Magnetic moments of Ta4CoPt6Ge2 (Pbam)

The starting structure is that of Sc4Pt7Si2 (Pbam), with the Pt on one of its sites replaced by Co, Si replaced by Ge, and Sc replaced by Ta.

Method
VASP relaxed the atoms and the lattice in PBE, with PBE PAW potentials (Co, Ge_d, Ta_pv, Pt), a 520 eV cutoff, Gaussian smearing of 0.1 eV and 4×2×7 k-points along the computed cell's own vectors. The spins are collinear and spin–orbit coupling is left out, so no moment has an orbital part. An atom's moment is the part within a sphere round it, so the atoms' moments needn't add up to the cell's. In a test, such moments on V to Ni lay typically 0.2 to 0.4 μB from measured ordered moments. In a test, a search of spin orders like the one below ended with antiparallel spins for three in four known antiferromagnets, and with parallel ones for seven in eight ferromagnets.

Computing times, on virtual CPUs of a shared server
Method | k-points | Work | Runs | Total CPU time
PBE (VASP) | 4×2×7 | 1 cell of 26 atoms, relaxed | 4 | 11 h
A total includes any relaxation, mostly from another method's geometry, and further runs for band edges, spin states, other properties or references, whose cells and meshes can differ.

The PBE formation energy is against the pure elements, each relaxed by the same method, and has no fitted corrections. In a test on known compounds, such values lay typically 0.05 eV per atom from measured enthalpies, and over 0.18 in one case of ten. It doesn't show whether the crystal is stable against other compounds.

Structure
The crystal is orthorhombic, Pbam (No. 55), with a = 6.424 Å, b = 16.629 Å, c = 3.880 Å. These and the sites are of the conventional cell, and the computed one has 26 atoms.

Element | Site | Position | Spin moment in PBE (μB)
Co | 2d | 0, 1/2, 1/2 | 1.46
Ge | 4h | 0.3029, 0.2016, 1/2 | 0.01
Ta | 4g | 0.2850, 0.4574, 0 | −0.02
Ta | 4g | 0.4976, 0.2888, 0 | 0.11
Pt | 4g | 0.3990, 0.1045, 0 | 0.04
Pt | 4h | 0.0768, 0.0749, 1/2 | 0.06
Pt | 4h | 0.1912, 0.3493, 1/2 | 0.05

Results
Property | Method and value
Net spin moment of the 26-atom cell | PBE gives 4.02 μB
Formation energy | PBE gives −0.448 eV/atom
Volume | PBE gives 15.94 Å³ per atom

In PBE the state given has parallel spins, and no gap or one of under 0.1 eV. Its spins started with sizes of 2.5 μB on Co. The crystal was first relaxed from a start with parallel spins, and one other pattern of signs was then tried at that geometry. The first state is the one given. The other had antiparallel spins that cancel, and lay 15 meV per atom of Co above it. An order that wasn't tried may lie lower. The relaxation kept the symmetry of the atoms and their starting spins. Any distortions of under 0.02 Å were then averaged out.